CaRu2SiGe (I4mm)

CaRu2SiGe was built from CaCo2SiGe (I4mm) by replacing Co by Ru.

We optimised the atoms and lattice with plane-wave r2SCAN in our DFT code, keeping the symmetry. For comparison we relaxed it with the hybrid HSE06 (our DFT code).

Computing times, on virtual CPUs of a shared AMD EPYC server
Method | k-points | One run
r2SCAN (our DFT code) | 10×10×10 | 86 s on 1 CPU
LAK (VASP) | 10×10×10 | not given
HSE06 (our DFT code) | 8×8×8 | 62 s on 4 CPUs
HISS (our DFT code) | 8×8×8 | 63 s on 4 CPUs
PBEsol+DMFT (w2dynamics) | 12×12×12 | not given
One run is the wall time to compute the 5-atom cell from scratch, at fixed geometry with those k-points, plus any analysis of its bands, orbitals and charges, which differs between methods. DMFT's k-points and times are for primitive cells, which can have fewer atoms, and one run covers its bands and all the iterations of its loop.

The plasma energy is the unscreened one, from the bands' slopes on the Fermi surface, which was sampled on a fine grid of its own, and not on the k-mesh. It is not the plasmon's energy, which is shifted by transitions between bands. Among metals that have been measured, Drude fits to optical data mostly come within 10% of such values for simple and noble metals. They are up to about 40% lower for transition metals and their compounds, and lower still for strongly correlated ones. The mean over directions is a root mean square, and can be far from the value in any one direction: here the values in the basal plane and along c differ by a factor of up to 1.6. The resistivity is only the part that phonons cause in a perfect, ordered crystal, by the Boltzmann equation with harmonic phonons and no thermal expansion. In tests, half of 74 compounds measured 1.1 to 2 times r2SCAN's value, or 1.2 to 2.1 times PBEsol's, in part from their defects. A quarter measured more, carbides often several times as much, and a few about a third less than was computed. The mean over directions is the inverse of the mean conductivity, and is near a polycrystal's value. HSE06 tends to make a metal's bands too wide and its moments too large, so a GGA is often nearer to measurement.

Formation energy (eV/atom): r2SCAN gives −0.679, HSE06 gives −0.732
Volume per atom (Å³): r2SCAN gives 17.42, HSE06 gives 17.33
Resistivity from phonons at 300 K (mean over directions), in μΩ cm: r2SCAN gives 22.9
Drude plasma energy (mean over directions), in eV: r2SCAN gives 2.98

It has no band gap in r2SCAN, and the states at the Fermi level are mainly Ru d. It has none in HSE06 or HISS either. Dynamical mean-field theory (PBEsol+DMFT in w2dynamics; U = 4.7 eV and J = 0.62 eV on Ru d) describes the paramagnet at 600 K. Such results depend on U and J. The paramagnet is a Fermi liquid. It has a mass enhancement of 1.1 and no large unscreened d moment.

At 0 K, r2SCAN finds no imaginary vibration in a supercell of 320 atoms.

The crystal is tetragonal (I4mm). Its primitive cell in fractional coordinates:
a, b, c = 4.22, 4.22, 5.729 Å; α, β, γ = 111.61°, 111.61°, 90°
Si 0.3614 0.3614 0.7228
Ca 0.0017 0.0017 0.0035
Ru 0.7553 0.2553 0.5106
Ru 0.2553 0.7553 0.5106
Ge 0.6309 0.6309 0.2618